Relaxed structures: SnPtSe4

In SnPtSe4, one Se atom in 24 (site 4 of 4) was replaced by Sb, I or Bi. All runs used one cell of 36 atoms, in which the atoms and the lattice relaxed.

SnPtSe4 (P-3m1), relaxed in rVV10:
{"group": "P-3m1", "cell": {"a": 3.878, "c": 22.304}, "sites": [["Pt", "2c", 0, 0, 0.1127], ["Se", "2d", "1/3", "2/3", 0.0552], ["Se", "2d", "1/3", "2/3", 0.289], ["Se", "2d", "1/3", "2/3", 0.5644], ["Se", "2d", "1/3", "2/3", 0.8292], ["Sn", "2c", 0, 0, 0.3627]]}

Sb substituting for Se (site 4 of 4) in SnPtSe4 (P-3m1), 1 in 24, relaxed in rVV10:
{"group": "P31m", "cell": {"a": 6.757, "c": 21.977}, "sites": [["Pt", "3c", 0, 0.3331, 0.1142], ["Pt", "3c", 0, 0.3333, 0.8871], ["Sb", "1a", 0, 0, 0.447], ["Se", "1a", 0, 0, 0.1727], ["Se", "1a", 0, 0, 0.7107], ["Se", "1a", 0, 0, 0.9449], ["Se", "2b", "1/3", "2/3", 0.1728], ["Se", "2b", "1/3", "2/3", 0.4357], ["Se", "2b", "1/3", "2/3", 0.7112], ["Se", "2b", "1/3", "2/3", 0.9451], ["Se", "3c", 0, 0.661, 0.2853], ["Se", "3c", 0, 0.6659, 0.0565], ["Se", "3c", 0, 0.6659, 0.562], ["Se", "3c", 0, 0.6664, 0.8288], ["Sn", "3c", 0, 0.3325, 0.6366], ["Sn", "3c", 0, 0.337, 0.3612]]}

Sb substituting for Se (site 4 of 4) in SnPtSe4 (P-3m1), 1 in 24, relaxed in r2SCAN+D3(BJ):
{"group": "P31m", "cell": {"a": 6.555, "c": 22.705}, "sites": [["Pt", "3c", 0, 0.3333, 0.891], ["Pt", "3c", 0, 0.3334, 0.1106], ["Sb", "1a", 0, 0, 0.44], ["Se", "1a", 0, 0, 0.1669], ["Se", "1a", 0, 0, 0.7086], ["Se", "1a", 0, 0, 0.9463], ["Se", "2b", "1/3", "2/3", 0.1668], ["Se", "2b", "1/3", "2/3", 0.43], ["Se", "2b", "1/3", "2/3", 0.7091], ["Se", "2b", "1/3", "2/3", 0.9464], ["Se", "3c", 0, 0.6598, 0.287], ["Se", "3c", 0, 0.6652, 0.5688], ["Se", "3c", 0, 0.6662, 0.0553], ["Se", "3c", 0, 0.6667, 0.8349], ["Sn", "3c", 0, 0.3334, 0.6387], ["Sn", "3c", 0, 0.3342, 0.3583]]}

I substituting for Se (site 4 of 4) in SnPtSe4 (P-3m1), 1 in 24, relaxed in rVV10:
{"group": "P31m", "cell": {"a": 6.739, "c": 22.683}, "sites": [["I", "1a", 0, 0, 0.4462], ["Pt", "3c", 0, 0.3332, 0.1088], ["Pt", "3c", 0, 0.3333, 0.888], ["Se", "1a", 0, 0, 0.1653], ["Se", "1a", 0, 0, 0.7166], ["Se", "1a", 0, 0, 0.9442], ["Se", "2b", "1/3", "2/3", 0.1661], ["Se", "2b", "1/3", "2/3", 0.4302], ["Se", "2b", "1/3", "2/3", 0.7172], ["Se", "2b", "1/3", "2/3", 0.9443], ["Se", "3c", 0, 0.6635, 0.573], ["Se", "3c", 0, 0.6664, 0.0526], ["Se", "3c", 0, 0.6667, 0.8311], ["Se", "3c", 0, 0.6749, 0.2841], ["Sn", "3c", 0, 0.3335, 0.6446], ["Sn", "3c", 0, 0.3501, 0.3551]]}

I substituting for Se (site 4 of 4) in SnPtSe4 (P-3m1), 1 in 24, relaxed in r2SCAN+D3(BJ):
{"group": "P31m", "cell": {"a": 6.56, "c": 23.254}, "sites": [["I", "1a", 0, 0, 0.4428], ["Pt", "3c", 0, 0.3333, 0.1073], ["Pt", "3c", 0, 0.3333, 0.8904], ["Se", "1a", 0, 0, 0.1619], ["Se", "1a", 0, 0, 0.7117], ["Se", "1a", 0, 0, 0.9444], ["Se", "2b", "1/3", "2/3", 0.1623], ["Se", "2b", "1/3", "2/3", 0.4269], ["Se", "2b", "1/3", "2/3", 0.7119], ["Se", "2b", "1/3", "2/3", 0.9444], ["Se", "3c", 0, 0.6651, 0.5751], ["Se", "3c", 0, 0.6666, 0.0533], ["Se", "3c", 0, 0.6667, 0.8356], ["Se", "3c", 0, 0.6748, 0.2885], ["Sn", "3c", 0, 0.3333, 0.6434], ["Sn", "3c", 0, 0.3492, 0.3558]]}

Bi substituting for Se (site 4 of 4) in SnPtSe4 (P-3m1), 1 in 24, relaxed in rVV10:
{"group": "P31m", "cell": {"a": 6.747, "c": 22.194}, "sites": [["Bi", "1a", 0, 0, 0.4538], ["Pt", "3c", 0, 0.3332, 0.1126], ["Pt", "3c", 0, 0.3333, 0.8875], ["Se", "1a", 0, 0, 0.1707], ["Se", "1a", 0, 0, 0.7118], ["Se", "1a", 0, 0, 0.9448], ["Se", "2b", "1/3", "2/3", 0.1708], ["Se", "2b", "1/3", "2/3", 0.4356], ["Se", "2b", "1/3", "2/3", 0.7119], ["Se", "2b", "1/3", "2/3", 0.945], ["Se", "3c", 0, 0.661, 0.2846], ["Se", "3c", 0, 0.6656, 0.5636], ["Se", "3c", 0, 0.666, 0.0553], ["Se", "3c", 0, 0.6663, 0.8296], ["Sn", "3c", 0, 0.3312, 0.6383], ["Sn", "3c", 0, 0.338, 0.3593]]}

Bi substituting for Se (site 4 of 4) in SnPtSe4 (P-3m1), 1 in 24, relaxed in r2SCAN+D3(BJ):
{"group": "P31m", "cell": {"a": 6.553, "c": 22.848}, "sites": [["Bi", "1a", 0, 0, 0.4445], ["Pt", "3c", 0, 0.3333, 0.8911], ["Pt", "3c", 0, 0.3334, 0.1096], ["Se", "1a", 0, 0, 0.1656], ["Se", "1a", 0, 0, 0.7092], ["Se", "1a", 0, 0, 0.9461], ["Se", "2b", "1/3", "2/3", 0.1654], ["Se", "2b", "1/3", "2/3", 0.43], ["Se", "2b", "1/3", "2/3", 0.7094], ["Se", "2b", "1/3", "2/3", 0.9461], ["Se", "3c", 0, 0.6596, 0.2868], ["Se", "3c", 0, 0.6653, 0.5699], ["Se", "3c", 0, 0.6662, 0.0546], ["Se", "3c", 0, 0.6666, 0.8352], ["Sn", "3c", 0, 0.3329, 0.6397], ["Sn", "3c", 0, 0.3352, 0.3574]]}
